KCr11O17 (R3m)

The starting structure is that of NaAl11O17 (R3m), with Al replaced by Cr, and Na replaced by K.

VASP relaxed the atoms and the lattice in PBE+U, with PBE PAW potentials (O, K_sv, Cr_pv), a 520 eV cutoff, Gaussian smearing of 0.05 eV, U = 3.7 eV on Cr d and 5×5×5 k-points along the computed cell's own vectors. r2SCAN was run once at that geometry, with no U, from the same starting spins. Its potential for Cr has the 3p shell in the core. The spins are collinear and spin–orbit coupling is left out, so no moment has an orbital part. An atom's moment is the part within a sphere round it, so the atoms' moments needn't add up to the cell's. In a test, such moments on V to Ni lay typically 0.2 to 0.4 μB from measured ordered moments. In a test, a search of spin orders like the one below ended with antiparallel spins for three in four known antiferromagnets, and with parallel ones for seven in eight ferromagnets.

Computing times, on virtual CPUs of a shared Intel Xeon server
Method | k-points | Work | Runs | Total CPU time
PBE+U (VASP) | 5×5×5 | 1 cell of 29 atoms, relaxed | 10 | 37 h
r2SCAN (VASP) | 5×5×5 | 1 cell of 29 atoms, fixed geometry | 1 | 3.5 h
A total includes any relaxation, mostly from another method's geometry, and further runs for band edges, spin states, other properties or references, whose cells and meshes can differ.

A machine-learned potential finds that the relaxed structure, once disturbed, distorts and gains about 8 meV per atom or more. In a metal, r2SCAN tends to overstate moments. The PBE+U formation energy is against the pure elements, each relaxed by the same method but with no U on Cr. It includes the fitted corrections of Wang et al. (2021) that the Materials Project uses: −0.687 eV for each O and −1.999 eV for each Cr. In a test on known compounds, such values lay typically 0.05 eV per atom from measured enthalpies, and over 0.18 in one case of ten. It doesn't show whether the crystal is stable against other compounds.

The crystal is trigonal, R3m (No. 160, hexagonal axes), with a = 5.960 Å, c = 36.528 Å. These and the sites are of the conventional cell, and the computed one has 29 atoms.

Element | Site | Position | Spin moment in PBE+U (μB) | Spin moment in r2SCAN (μB)
O | 3a | 0, 0, 0.2929 | −0.02 | 0.02
O | 3a | 0, 0, 0.0959 | −0.04 | 0.00
O | 9b | 0.5145, 0.0290, 0.2977 | −0.08 | −0.05
O | 9b | 0.1527, 0.3055, 0.0352 | −0.08 | −0.05
O | 9b | 0.5043, 0.0085, 0.0986 | −0.06 | −0.03
O | 9b | 0.1665, 0.3329, 0.2355 | −0.07 | −0.03
O | 3a | 0, 0, 0.5019 | −0.12 | −0.08
O | 3a | 0, 0, 0.7065 | −0.02 | 0.02
O | 3a | 0, 0, 0.9032 | −0.04 | 0.00
K | 3a | 0, 0, 0.8278 | 0.00 | 0.00
Cr | 9b | 0.3353, 0.1677, 0.2634 | 3.00 | 2.94
Cr | 3a | 0, 0, 0.9998 | 3.03 | 2.98
Cr | 3a | 0, 0, 0.4500 | 2.81 | 2.70
Cr | 3a | 0, 0, 0.5504 | 2.42 | 2.34
Cr | 3a | 0, 0, 0.3494 | 3.38 | 3.36
Cr | 3a | 0, 0, 0.6505 | 3.40 | 3.38
Cr | 9b | 0.3315, 0.1658, 0.0697 | 3.00 | 2.94

Property | Method and value
Net spin moment of the 29-atom cell | PBE+U gives 33.00 μB, r2SCAN gives 33.01 μB
Formation energy | PBE+U gives −2.181 eV/atom
Volume | PBE+U gives 12.91 Å³ per atom

In PBE+U the state given has parallel spins, and no gap or one of under 0.1 eV. Its spins started with sizes of 4 μB on Cr. The crystal was first relaxed from a start with parallel spins, and two other patterns of signs were then tried at that geometry. The first state is the one given. The nearest other had antiparallel spins that don't cancel, with a net moment of 1.90 μB for this cell, and lay 16 meV per atom of Cr above it. An order that wasn't tried may lie lower. The relaxation kept the symmetry of the atoms and their starting spins. Any distortions of under 0.02 Å were then averaged out.